Relaxed structures: Ti3FeAl3Si2

The amount of V in Ti3FeAl3Si2 was varied, by putting it in place of one Ti atom in cells of 54, 27 and 18 atoms. In each cell the atoms and the lattice relaxed.

Ti3FeAl3Si2 (P-62m), relaxed in PBEsol (our DFT code):
{"group": "P-62m", "cell": {"a": 6.378, "c": 3.692}, "sites": [["Al", "3g", 0, 0.7574, 0.5], ["Fe", "1a", 0, 0, 0], ["Si", "2d", "1/3", "2/3", 0.5], ["Ti", "3f", 0, 0.3967, 0]]}

Ti3FeAl3Si2 (P-62m), relaxed in LDA (GPAW):
{"group": "P-62m", "cell": {"a": 6.328, "c": 3.658}, "sites": [["Al", "3g", 0, 0.7575, 0.5], ["Fe", "1a", 0, 0, 0], ["Si", "2d", "1/3", "2/3", 0.5], ["Ti", "3f", 0, 0.398, 0]]}

Ti3FeAl3Si2 (P-62m), relaxed in SCAN (VASP):
{"group": "P-62m", "cell": {"a": 6.385, "c": 3.702}, "sites": [["Al", "3g", 0, 0.7571, 0.5], ["Fe", "1a", 0, 0, 0], ["Si", "2d", "1/3", "2/3", 0.5], ["Ti", "3f", 0, 0.3916, 0]]}

Ti3FeAl3Si2 (P-62m), relaxed in HSE06 (our DFT code):
{"group": "P-62m", "cell": {"a": 6.389, "c": 3.706}, "sites": [["Al", "3g", 0, 0.7569, 0.5], ["Fe", "1a", 0, 0, 0], ["Si", "2d", "1/3", "2/3", 0.5], ["Ti", "3f", 0, 0.3873, 0]]}

V substituting for Ti in Ti3FeAl3Si2 (P-62m), 5.56% V, relaxed in r2SCAN (our DFT code):
54
Lattice="6.4036 0 7.4169 -3.2021 5.522 7.4171 -3.2021 -5.522 7.4171" pbc="T T T"
Ti -1.255 -2.188 3.716
Fe -0.002 0 3.709
Ti 2.525 0 3.708
Ti -1.255 2.188 3.716
Al 0.772 -1.348 5.568
Al -1.55 0 5.57
Al 0.772 1.348 5.568
Ti -1.271 -2.196 7.415
Fe 0.013 0 7.419
Ti 2.504 0 7.418
Ti -1.271 2.196 7.415
Si -0.008 -3.706 9.234
Si -0.008 3.706 9.234
Al -2.422 -4.181 9.273
Si -3.202 -1.838 9.277
Si 3.201 -1.839 9.272
Al 0.77 -1.35 9.274
Al -1.551 0 9.262
Al 4.86 0 9.261
Al 0.77 1.35 9.274
Si -3.202 1.838 9.277
Si 3.201 1.839 9.272
Al -2.422 4.181 9.273
Ti 1.928 -3.357 11.111
Ti -1.265 -2.183 11.13
Ti -3.873 0 11.134
Fe -0.02 0 11.122
Ti 2.529 0 11.118
Ti -1.265 2.183 11.13
Ti 1.928 3.357 11.111
Si -0.002 -3.686 12.982
Si -3.207 -1.817 13.017
Si 3.2 -1.842 12.97
Al 0.779 -1.341 12.964
Al -1.545 0 13.019
Al 0.779 1.341 12.964
Si -3.207 1.817 13.017
Si 3.2 1.842 12.97
Si -0.002 3.686 12.982
Ti 1.938 -3.318 14.835
Ti -1.257 -2.185 14.834
Fe -6.356 0 14.834
V -3.952 0 14.831
Fe 0.06 0 14.833
Ti 2.53 0 14.832
Ti -1.257 2.185 14.834
Ti 1.938 3.318 14.835
Al -1.548 0 16.643
Al 0.781 -1.338 16.701
Al 0.781 1.338 16.701
Fe -0.021 0 18.546
Al 0.78 -1.34 20.393
Al -1.547 0 20.419
Al 0.78 1.34 20.393

V substituting for Ti in Ti3FeAl3Si2 (P-62m), 5.56% V, relaxed in PBEsol (our DFT code):
54
Lattice="6.3911 0 7.3383 -3.1956 5.5188 7.3384 -3.1956 -5.5188 7.3384" pbc="T T T"
Ti -1.26 -2.19 3.676
Fe -0.009 0 3.668
Ti 2.55 0 3.667
Ti -1.26 2.19 3.676
Al 0.774 -1.349 5.503
Al -1.55 0 5.516
Al 0.774 1.349 5.503
Ti -1.279 -2.2 7.336
Fe 0.027 0 7.341
Ti 2.511 0 7.343
Ti -1.279 2.2 7.336
Si -0.007 -3.701 9.131
Si -0.007 3.701 9.131
Al -2.413 -4.177 9.174
Si -3.196 -1.838 9.18
Si 3.195 -1.838 9.177
Al 0.769 -1.35 9.185
Al -1.555 0 9.152
Al 4.848 0 9.154
Al 0.769 1.35 9.185
Si -3.196 1.838 9.18
Si 3.195 1.838 9.177
Al -2.413 4.177 9.174
Ti 1.915 -3.351 10.992
Ti -1.273 -2.19 11.013
Ti -3.831 0 11.021
Fe -0.048 0 11.006
Ti 2.548 0 11
Ti -1.273 2.19 11.013
Ti 1.915 3.351 10.992
Si -0.001 -3.683 12.844
Si 3.194 -1.841 12.83
Al 0.778 -1.343 12.818
Al 0.778 1.343 12.818
Si 3.194 1.841 12.83
Si -0.001 3.683 12.844
Si -3.2 -1.82 12.882
Al -1.549 0 12.9
Si -3.2 1.82 12.882
Ti 1.925 -3.302 14.679
Ti -1.259 -2.202 14.677
Fe -6.34 0 14.675
V -3.915 0 14.669
Fe 0.079 0 14.676
Ti 2.533 0 14.674
Ti -1.259 2.202 14.677
Ti 1.925 3.302 14.679
Al -1.55 0 16.449
Al 0.782 -1.339 16.534
Al 0.782 1.339 16.534
Fe -0.048 0 18.35
Al 0.781 -1.34 20.171
Al -1.55 0 20.215
Al 0.781 1.34 20.171

V substituting for Ti in Ti3FeAl3Si2 (P-62m), 11.1% V, relaxed in r2SCAN (our DFT code):
27
Lattice="3.2084 -5.5094 -3.69 -6.4168 0 -3.69 3.2084 5.5094 -3.69" pbc="T T T"
Al 0.778 -1.349 -9.227
Al -1.551 0 -9.235
Al 0.778 1.349 -9.227
Ti -1.285 -2.175 -7.363
Fe -0.005 0 -7.386
Ti 2.518 0 -7.397
Ti -1.285 2.175 -7.363
Si -0.004 -3.698 -5.576
Al 0.78 -1.347 -5.552
Al 0.78 1.347 -5.552
Si -0.004 3.698 -5.576
Si -3.218 -1.813 -5.485
Si 3.207 -1.829 -5.542
Al -1.549 0 -5.491
Si -3.218 1.813 -5.485
Si 3.207 1.829 -5.542
Ti 1.938 -3.303 -3.696
Ti -1.255 -2.195 -3.701
Fe -6.396 0 -3.686
V -3.95 0 -3.678
Fe 0.068 0 -3.69
Ti 2.535 0 -3.687
Ti -1.255 2.195 -3.701
Ti 1.938 3.303 -3.696
Al -1.541 0 -1.88
Al 0.786 -1.341 -1.827
Al 0.786 1.341 -1.827

V substituting for Ti in Ti3FeAl3Si2 (P-62m), 11.1% V, relaxed in PBEsol (our DFT code):
27
Lattice="3.2014 -5.5044 -3.6546 -6.4023 0 -3.654 3.2014 5.5044 -3.6546" pbc="T T T"
Al 0.779 -1.344 -9.151
Al 0.779 1.344 -9.151
Al -1.557 0 -9.141
Ti -1.292 -2.17 -7.29
Fe -0.004 0 -7.316
Ti 2.534 0 -7.335
Fe 6.378 0 -7.309
Ti -1.292 2.17 -7.29
Si -0.005 -3.692 -5.532
Si 3.199 -1.829 -5.487
Al 0.781 -1.347 -5.502
Al 0.781 1.347 -5.502
Si 3.199 1.829 -5.487
Si -0.005 3.692 -5.532
Si -3.209 -1.815 -5.423
Al -1.546 0 -5.424
Si -3.209 1.815 -5.423
Ti 1.918 -3.291 -3.661
Ti -1.253 -2.207 -3.665
Fe 0.091 0 -3.651
Ti -1.253 2.207 -3.665
Ti 1.918 3.291 -3.661
V -3.9 0 -3.638
Ti 2.547 0 -3.643
Al -1.543 0 -1.882
Al 0.788 -1.341 -1.793
Al 0.788 1.341 -1.793

V substituting for Ti in Ti3FeAl3Si2 (P-62m), 11.1% V, relaxed in HSE06 (our DFT code):
27
Lattice="3.2101 -5.4847 -3.6815 -6.4204 0 -3.6817 3.2101 5.4847 -3.6815" pbc="T T T"
Al 0.782 -1.35 -9.194
Al -1.549 0 -9.208
Al 0.782 1.35 -9.194
Ti -1.257 -2.156 -7.352
Fe 0 0 -7.368
Ti 2.47 0 -7.372
Ti -1.257 2.156 -7.352
Si -0.003 -3.684 -5.551
Si -0.003 3.684 -5.551
Si -3.218 -1.802 -5.489
Si 3.207 -1.818 -5.528
Al 0.781 -1.345 -5.532
Al -1.552 0 -5.504
Al 0.781 1.345 -5.532
Si -3.218 1.802 -5.489
Si 3.207 1.818 -5.528
Ti 1.976 -3.325 -3.685
Ti -1.248 -2.149 -3.69
Fe -6.369 0 -3.674
V -4.012 0 -3.676
Fe 0.029 0 -3.684
Ti 2.483 0 -3.682
Ti -1.248 2.149 -3.69
Ti 1.976 3.325 -3.685
Al -1.542 0 -1.854
Al 0.789 -1.339 -1.838
Al 0.789 1.339 -1.838

V substituting for Ti in Ti3FeAl3Si2 (P-62m), 16.7% V, relaxed in r2SCAN (our DFT code):
{"group": "Amm2", "cell": {"a": 7.325, "b": 11.015, "c": 6.414}, "sites": [["Al", "4c", 0.2253, 0, 0.7603], ["Al", "8f", 0.2612, 0.1204, 0.1214], ["Fe", "2a", 0, 0, 0.0377], ["Fe", "2b", 0.5, 0, 0.9626], ["Si", "8f", 0.245, 0.1648, 0.4982], ["Ti", "2b", 0.5, 0, 0.4356], ["Ti", "4d", 0, 0.2085, 0.7961], ["Ti", "4e", 0.5, 0.1956, 0.7915], ["V", "2a", 0, 0, 0.3899]]}

V substituting for Ti in Ti3FeAl3Si2 (P-62m), 16.7% V, relaxed in PBEsol (our DFT code):
{"group": "Amm2", "cell": {"a": 7.254, "b": 11.006, "c": 6.409}, "sites": [["Al", "4c", 0.2235, 0, 0.7598], ["Al", "8f", 0.262, 0.1208, 0.1216], ["Fe", "2a", 0, 0, 0.0389], ["Fe", "2b", 0.5, 0, 0.962], ["Si", "8f", 0.2454, 0.1648, 0.4982], ["Ti", "2b", 0.5, 0, 0.435], ["Ti", "4d", 0, 0.2091, 0.7951], ["Ti", "4e", 0.5, 0.1959, 0.7916], ["V", "2a", 0, 0, 0.3916]]}

V substituting for Ti in Ti3FeAl3Si2 (P-62m), 16.7% V, relaxed in LDA (GPAW):
{"group": "Amm2", "cell": {"a": 7.189, "b": 10.928, "c": 6.36}, "sites": [["Al", "4c", 0.2234, 0, 0.7597], ["Al", "8f", 0.2618, 0.121, 0.1215], ["Fe", "2a", 0, 0, 0.0398], ["Fe", "2b", 0.5, 0, 0.9627], ["Si", "8f", 0.2456, 0.1647, 0.4983], ["Ti", "2b", 0.5, 0, 0.4322], ["Ti", "4d", 0, 0.2089, 0.7953], ["Ti", "4e", 0.5, 0.196, 0.7923], ["V", "2a", 0, 0, 0.3914]]}

V substituting for Ti in Ti3FeAl3Si2 (P-62m), 16.7% V, relaxed in SCAN (VASP):
{"group": "Amm2", "cell": {"a": 7.272, "b": 11.027, "c": 6.41}, "sites": [["Al", "4c", 0.2268, 0, 0.7587], ["Al", "8f", 0.2613, 0.1205, 0.1226], ["Fe", "2a", 0, 0, 0.0321], ["Fe", "2b", 0.5, 0, 0.9634], ["Si", "8f", 0.2446, 0.1652, 0.4984], ["Ti", "2b", 0.5, 0, 0.4336], ["Ti", "4d", 0, 0.2058, 0.7985], ["Ti", "4e", 0.5, 0.1945, 0.7931], ["V", "2a", 0, 0, 0.3859]]}

V substituting for Ti in Ti3FeAl3Si2 (P-62m), 16.7% V, relaxed in HSE06 (our DFT code):
{"group": "Amm2", "cell": {"a": 7.292, "b": 10.986, "c": 6.41}, "sites": [["Al", "4c", 0.2258, 0, 0.7601], ["Al", "8f", 0.2626, 0.1199, 0.1221], ["Fe", "2a", 0, 0, 0.0345], ["Fe", "2b", 0.5, 0, 0.9579], ["Si", "8f", 0.2433, 0.165, 0.4979], ["Ti", "2b", 0.5, 0, 0.4425], ["Ti", "4d", 0, 0.2067, 0.8002], ["Ti", "4e", 0.5, 0.1934, 0.7909], ["V", "2a", 0, 0, 0.3829]]}
